Relaxed structures: Sr2HfTiO6

Hydrostatic pressure was applied to Sr2HfTiO6. The atoms and the lattice relaxed at each pressure.

Sr2HfTiO6 (P4/mmm), unstable to distortion according to a learned potential, relaxed in HSE06 (VASP):
{"group": "P4/mmm", "cell": {"a": 4.02, "c": 7.968}, "sites": [["Hf", "1c", 0.5, 0.5, 0], ["O", "2e", 0, 0.5, 0.5], ["O", "2f", 0, 0.5, 0], ["O", "2h", 0.5, 0.5, 0.2603], ["Sr", "2g", 0, 0, 0.262], ["Ti", "1d", 0.5, 0.5, 0.5]]}

Sr2HfTiO6 (P4/mmm), unstable to distortion according to a learned potential, relaxed in LDA (our DFT code):
{"group": "P4/mmm", "cell": {"a": 3.982, "c": 7.894}, "sites": [["Hf", "1c", 0.5, 0.5, 0], ["O", "2e", 0, 0.5, 0.5], ["O", "2f", 0, 0.5, 0], ["O", "2h", 0.5, 0.5, 0.2604], ["Sr", "2g", 0, 0, 0.2627], ["Ti", "1d", 0.5, 0.5, 0.5]]}

Sr2HfTiO6 (P4/mmm), unstable to distortion according to a learned potential, relaxed in mBEEF (VASP):
{"group": "P4/mmm", "cell": {"a": 4.029, "c": 7.99}, "sites": [["Hf", "1c", 0.5, 0.5, 0], ["O", "2e", 0, 0.5, 0.5], ["O", "2f", 0, 0.5, 0], ["O", "2h", 0.5, 0.5, 0.2596], ["Sr", "2g", 0, 0, 0.2614], ["Ti", "1d", 0.5, 0.5, 0.5]]}

Sr2HfTiO6 (P4/mmm), unstable to distortion according to a learned potential, relaxed in r2SCAN+D3(BJ)-ATM (our DFT code):
{"group": "P4/mmm", "cell": {"a": 4.024, "c": 7.977}, "sites": [["Hf", "1c", 0.5, 0.5, 0], ["O", "2e", 0, 0.5, 0.5], ["O", "2f", 0, 0.5, 0], ["O", "2h", 0.5, 0.5, 0.2605], ["Sr", "2g", 0, 0, 0.2623], ["Ti", "1d", 0.5, 0.5, 0.5]]}

Sr2HfTiO6 (P4/mmm), unstable to distortion according to a learned potential, relaxed in WC (SIESTA):
{"group": "P4/mmm", "cell": {"a": 4.018, "c": 7.97}, "sites": [["Hf", "1c", 0.5, 0.5, 0], ["O", "2e", 0, 0.5, 0.5], ["O", "2f", 0, 0.5, 0], ["O", "2h", 0.5, 0.5, 0.2598], ["Sr", "2g", 0, 0, 0.2618], ["Ti", "1d", 0.5, 0.5, 0.5]]}

Sr2HfTiO6 (P4/mmm), at 2.5 GPa, relaxed in HSE06 (VASP):
{"group": "P4/mmm", "cell": {"a": 4.002, "c": 7.934}, "sites": [["Hf", "1c", 0.5, 0.5, 0], ["O", "2e", 0, 0.5, 0.5], ["O", "2f", 0, 0.5, 0], ["O", "2h", 0.5, 0.5, 0.2602], ["Sr", "2g", 0, 0, 0.2617], ["Ti", "1d", 0.5, 0.5, 0.5]]}

Sr2HfTiO6 (P4/mmm), at 2.5 GPa, relaxed in r2SCAN (VASP):
{"group": "P4/mmm", "cell": {"a": 4.009, "c": 7.955}, "sites": [["Hf", "1c", 0.5, 0.5, 0], ["O", "2e", 0, 0.5, 0.5], ["O", "2f", 0, 0.5, 0], ["O", "2h", 0.5, 0.5, 0.2594], ["Sr", "2g", 0, 0, 0.2611], ["Ti", "1d", 0.5, 0.5, 0.5]]}

Sr2HfTiO6 (P4/mmm), at 2.5 GPa, relaxed in LDA (our DFT code):
{"group": "P4/mmm", "cell": {"a": 3.965, "c": 7.861}, "sites": [["Hf", "1c", 0.5, 0.5, 0], ["O", "2e", 0, 0.5, 0.5], ["O", "2f", 0, 0.5, 0], ["O", "2h", 0.5, 0.5, 0.2603], ["Sr", "2g", 0, 0, 0.2624], ["Ti", "1d", 0.5, 0.5, 0.5]]}

Sr2HfTiO6 (P4/mmm), at 2.5 GPa, relaxed in r2SCAN+D3(BJ)-ATM (our DFT code):
{"group": "P4/mmm", "cell": {"a": 4.006, "c": 7.943}, "sites": [["Hf", "1c", 0.5, 0.5, 0], ["O", "2e", 0, 0.5, 0.5], ["O", "2f", 0, 0.5, 0], ["O", "2h", 0.5, 0.5, 0.2604], ["Sr", "2g", 0, 0, 0.262], ["Ti", "1d", 0.5, 0.5, 0.5]]}

Sr2HfTiO6 (P4/mmm), at 2.5 GPa, relaxed in WC (SIESTA):
{"group": "P4/mmm", "cell": {"a": 4.001, "c": 7.936}, "sites": [["Hf", "1c", 0.5, 0.5, 0], ["O", "2e", 0, 0.5, 0.5], ["O", "2f", 0, 0.5, 0], ["O", "2h", 0.5, 0.5, 0.2597], ["Sr", "2g", 0, 0, 0.2615], ["Ti", "1d", 0.5, 0.5, 0.5]]}

Sr2HfTiO6 (P4/mmm), at 5 GPa, relaxed in HSE06 (VASP):
{"group": "P4/mmm", "cell": {"a": 3.985, "c": 7.901}, "sites": [["Hf", "1c", 0.5, 0.5, 0], ["O", "2e", 0, 0.5, 0.5], ["O", "2f", 0, 0.5, 0], ["O", "2h", 0.5, 0.5, 0.2601], ["Sr", "2g", 0, 0, 0.2614], ["Ti", "1d", 0.5, 0.5, 0.5]]}

Sr2HfTiO6 (P4/mmm), at 5 GPa, relaxed in r2SCAN (VASP):
{"group": "P4/mmm", "cell": {"a": 3.992, "c": 7.922}, "sites": [["Hf", "1c", 0.5, 0.5, 0], ["O", "2e", 0, 0.5, 0.5], ["O", "2f", 0, 0.5, 0], ["O", "2h", 0.5, 0.5, 0.2594], ["Sr", "2g", 0, 0, 0.2608], ["Ti", "1d", 0.5, 0.5, 0.5]]}

Sr2HfTiO6 (P4/mmm), at 5 GPa, relaxed in LDA (our DFT code):
{"group": "P4/mmm", "cell": {"a": 3.949, "c": 7.83}, "sites": [["Hf", "1c", 0.5, 0.5, 0], ["O", "2e", 0, 0.5, 0.5], ["O", "2f", 0, 0.5, 0], ["O", "2h", 0.5, 0.5, 0.2603], ["Sr", "2g", 0, 0, 0.2621], ["Ti", "1d", 0.5, 0.5, 0.5]]}

Sr2HfTiO6 (P4/mmm), at 5 GPa, relaxed in r2SCAN+D3(BJ)-ATM (our DFT code):
{"group": "P4/mmm", "cell": {"a": 3.989, "c": 7.91}, "sites": [["Hf", "1c", 0.5, 0.5, 0], ["O", "2e", 0, 0.5, 0.5], ["O", "2f", 0, 0.5, 0], ["O", "2h", 0.5, 0.5, 0.2603], ["Sr", "2g", 0, 0, 0.2617], ["Ti", "1d", 0.5, 0.5, 0.5]]}

Sr2HfTiO6 (P4/mmm), at 5 GPa, relaxed in WC (SIESTA):
{"group": "P4/mmm", "cell": {"a": 3.983, "c": 7.904}, "sites": [["Hf", "1c", 0.5, 0.5, 0], ["O", "2e", 0, 0.5, 0.5], ["O", "2f", 0, 0.5, 0], ["O", "2h", 0.5, 0.5, 0.2597], ["Sr", "2g", 0, 0, 0.2612], ["Ti", "1d", 0.5, 0.5, 0.5]]}

Sr2HfTiO6 (P4/mmm), at 7.5 GPa, relaxed in HSE06 (VASP):
{"group": "P4/mmm", "cell": {"a": 3.969, "c": 7.87}, "sites": [["Hf", "1c", 0.5, 0.5, 0], ["O", "2e", 0, 0.5, 0.5], ["O", "2f", 0, 0.5, 0], ["O", "2h", 0.5, 0.5, 0.26], ["Sr", "2g", 0, 0, 0.2612], ["Ti", "1d", 0.5, 0.5, 0.5]]}

Sr2HfTiO6 (P4/mmm), at 7.5 GPa, relaxed in PBEsol (VASP):
{"group": "P4/mmm", "cell": {"a": 3.963, "c": 7.861}, "sites": [["Hf", "1c", 0.5, 0.5, 0], ["O", "2e", 0, 0.5, 0.5], ["O", "2f", 0, 0.5, 0], ["O", "2h", 0.5, 0.5, 0.2595], ["Sr", "2g", 0, 0, 0.2612], ["Ti", "1d", 0.5, 0.5, 0.5]]}

Sr2HfTiO6 (P4/mmm), at 7.5 GPa, relaxed in r2SCAN (VASP):
{"group": "P4/mmm", "cell": {"a": 3.976, "c": 7.891}, "sites": [["Hf", "1c", 0.5, 0.5, 0], ["O", "2e", 0, 0.5, 0.5], ["O", "2f", 0, 0.5, 0], ["O", "2h", 0.5, 0.5, 0.2593], ["Sr", "2g", 0, 0, 0.2606], ["Ti", "1d", 0.5, 0.5, 0.5]]}

Sr2HfTiO6 (P4/mmm), at 7.5 GPa, relaxed in LDA (our DFT code):
{"group": "P4/mmm", "cell": {"a": 3.934, "c": 7.8}, "sites": [["Hf", "1c", 0.5, 0.5, 0], ["O", "2e", 0, 0.5, 0.5], ["O", "2f", 0, 0.5, 0], ["O", "2h", 0.5, 0.5, 0.2602], ["Sr", "2g", 0, 0, 0.2618], ["Ti", "1d", 0.5, 0.5, 0.5]]}

Sr2HfTiO6 (P4/mmm), at 7.5 GPa, relaxed in r2SCAN+D3(BJ)-ATM (our DFT code):
{"group": "P4/mmm", "cell": {"a": 3.973, "c": 7.879}, "sites": [["Hf", "1c", 0.5, 0.5, 0], ["O", "2e", 0, 0.5, 0.5], ["O", "2f", 0, 0.5, 0], ["O", "2h", 0.5, 0.5, 0.2602], ["Sr", "2g", 0, 0, 0.2615], ["Ti", "1d", 0.5, 0.5, 0.5]]}

Sr2HfTiO6 (P4/mmm), at 7.5 GPa, relaxed in WC (SIESTA):
{"group": "P4/mmm", "cell": {"a": 3.967, "c": 7.872}, "sites": [["Hf", "1c", 0.5, 0.5, 0], ["O", "2e", 0, 0.5, 0.5], ["O", "2f", 0, 0.5, 0], ["O", "2h", 0.5, 0.5, 0.2596], ["Sr", "2g", 0, 0, 0.2609], ["Ti", "1d", 0.5, 0.5, 0.5]]}

Sr2HfTiO6 (P4/mmm), at 10 GPa, relaxed in HSE06 (VASP):
{"group": "P4/mmm", "cell": {"a": 3.954, "c": 7.841}, "sites": [["Hf", "1c", 0.5, 0.5, 0], ["O", "2e", 0, 0.5, 0.5], ["O", "2f", 0, 0.5, 0], ["O", "2h", 0.5, 0.5, 0.2599], ["Sr", "2g", 0, 0, 0.2609], ["Ti", "1d", 0.5, 0.5, 0.5]]}

Sr2HfTiO6 (P4/mmm), at 10 GPa, relaxed in r2SCAN (VASP):
{"group": "P4/mmm", "cell": {"a": 3.961, "c": 7.861}, "sites": [["Hf", "1c", 0.5, 0.5, 0], ["O", "2e", 0, 0.5, 0.5], ["O", "2f", 0, 0.5, 0], ["O", "2h", 0.5, 0.5, 0.2593], ["Sr", "2g", 0, 0, 0.2604], ["Ti", "1d", 0.5, 0.5, 0.5]]}

Sr2HfTiO6 (P4/mmm), at 10 GPa, relaxed in LDA (our DFT code):
{"group": "P4/mmm", "cell": {"a": 3.919, "c": 7.772}, "sites": [["Hf", "1c", 0.5, 0.5, 0], ["O", "2e", 0, 0.5, 0.5], ["O", "2f", 0, 0.5, 0], ["O", "2h", 0.5, 0.5, 0.2601], ["Sr", "2g", 0, 0, 0.2616], ["Ti", "1d", 0.5, 0.5, 0.5]]}

Sr2HfTiO6 (P4/mmm), at 10 GPa, relaxed in mBEEF (VASP):
{"group": "P4/mmm", "cell": {"a": 3.961, "c": 7.857}, "sites": [["Hf", "1c", 0.5, 0.5, 0], ["O", "2e", 0, 0.5, 0.5], ["O", "2f", 0, 0.5, 0], ["O", "2h", 0.5, 0.5, 0.2593], ["Sr", "2g", 0, 0, 0.2604], ["Ti", "1d", 0.5, 0.5, 0.5]]}

Sr2HfTiO6 (P4/mmm), at 10 GPa, relaxed in r2SCAN+D3(BJ)-ATM (our DFT code):
{"group": "P4/mmm", "cell": {"a": 3.958, "c": 7.849}, "sites": [["Hf", "1c", 0.5, 0.5, 0], ["O", "2e", 0, 0.5, 0.5], ["O", "2f", 0, 0.5, 0], ["O", "2h", 0.5, 0.5, 0.2601], ["Sr", "2g", 0, 0, 0.2612], ["Ti", "1d", 0.5, 0.5, 0.5]]}

Sr2HfTiO6 (P4/mmm), at 10 GPa, relaxed in WC (SIESTA):
{"group": "P4/mmm", "cell": {"a": 3.952, "c": 7.843}, "sites": [["Hf", "1c", 0.5, 0.5, 0], ["O", "2e", 0, 0.5, 0.5], ["O", "2f", 0, 0.5, 0], ["O", "2h", 0.5, 0.5, 0.2596], ["Sr", "2g", 0, 0, 0.2608], ["Ti", "1d", 0.5, 0.5, 0.5]]}
